Crystal record: IrRh7 (Fm-3m)

This crystal was modelled from IrPt7 (Fm-3m) by replacing Pt by Rh.

How was it computed?
r2SCAN: meta-GGA DFT (our DFT code), gave the structure
PBEsol: plane-wave DFT (our DFT code), relaxed for itself

Computing times, on virtual CPUs of a shared AMD EPYC server
Method | k-points | One run
r2SCAN (our DFT code) | 9×9×9 | 41 s on 1 CPU
PBEsol (our DFT code) | 9×9×9 | 18 s on 1 CPU
MS0 (VASP) | 9×9×9 | not given
r2SCAN+SOC (our DFT code) | 9×9×9 | 93 s on 1 CPU
HSE06 (our DFT code) | 7×7×7 | 41 s on 6 CPUs
HSE03 (our DFT code) | 7×7×7 | 44 s on 6 CPUs
One run is the wall time to compute the 8-atom cell from scratch, at fixed geometry with those k-points, plus any analysis of its bands, orbitals and charges, which differs between methods.

The resistivity is only the part that phonons cause in a perfect, ordered crystal, by the Boltzmann equation with harmonic phonons and no thermal expansion. In tests, half of 74 compounds measured 1.1 to 2 times r2SCAN's value, or 1.2 to 2.1 times PBEsol's, in part from their defects. A quarter measured more, carbides often several times as much, and a few about a third less than was computed. Spin-orbit coupling is left out, and can matter with Ir: in tests with Ta, W, Re, Ir and Pt, leaving it out put the resistivity 4 to 36% low.

What does the calculation predict?
Method | Formation energy (eV/atom) | Volume per atom (Å³) | Resistivity from phonons at 300 K (mean over directions), in μΩ cm | Bulk modulus (GPa)
r2SCAN | −0.007 | 13.77 | 5.7 | n/a
PBEsol | −0.008 | 13.56 | 5.2 | 308

It has no band gap in r2SCAN, and the states at the Fermi level are mainly Rh d. It has none in HSE06 or HSE03 either.

What is known of its stability?
At 0 K, r2SCAN finds no imaginary vibration in a supercell of 64 atoms.

Where are the atoms?
The crystal is cubic (Fm-3m). Its primitive cell in JSON:
{"lattice_angstrom": [[0.0, 3.8051, 3.8051], [3.8051, 0.0, 3.8051], [3.8051, 3.8051, 0.0]], "species": ["Ir", "Rh", "Rh", "Rh", "Rh", "Rh", "Rh", "Rh"], "fractional": [[0.0, 0.0, 0.0], [0.5, 0.5, 0.5], [0.5, 0.0, 0.0], [0.5, 0.0, 0.5], [0.0, 0.5, 0.5], [0.0, 0.5, 0.0], [0.5, 0.5, 0.0], [0.0, 0.0, 0.5]]}